Relaxed structures: HfOs

In HfOs, every Hf atom was replaced by Ti or Zr. Each began in the structure of HfOs, and the atoms and the lattice relaxed within its symmetry.

HfOs (Pm-3m), relaxed in revTPSS (VASP):
{"group": "Pm-3m", "cell": {"a": 3.221}, "sites": [["Hf", "1a", 0, 0, 0], ["Os", "1b", 0.5, 0.5, 0.5]]}

TiOs (Pm-3m), relaxed in revTPSS (VASP):
{"group": "Pm-3m", "cell": {"a": 3.065}, "sites": [["Os", "1b", 0.5, 0.5, 0.5], ["Ti", "1a", 0, 0, 0]]}

ZrOs (Pm-3m), relaxed in PBEsol (VASP):
{"group": "Pm-3m", "cell": {"a": 3.248}, "sites": [["Os", "1b", 0.5, 0.5, 0.5], ["Zr", "1a", 0, 0, 0]]}

ZrOs (Pm-3m), relaxed in revTPSS (VASP):
{"group": "Pm-3m", "cell": {"a": 3.253}, "sites": [["Os", "1b", 0.5, 0.5, 0.5], ["Zr", "1a", 0, 0, 0]]}

TiOs (Pm-3m), held on the lattice of HfOs, relaxed in PBEsol (VASP):
{"group": "Pm-3m", "cell": {"a": 3.219}, "sites": [["Os", "1b", 0.5, 0.5, 0.5], ["Ti", "1a", 0, 0, 0]]}

TiOs (Pm-3m), held on the lattice of HfOs, relaxed in revTPSS (VASP):
{"group": "Pm-3m", "cell": {"a": 3.221}, "sites": [["Os", "1b", 0.5, 0.5, 0.5], ["Ti", "1a", 0, 0, 0]]}
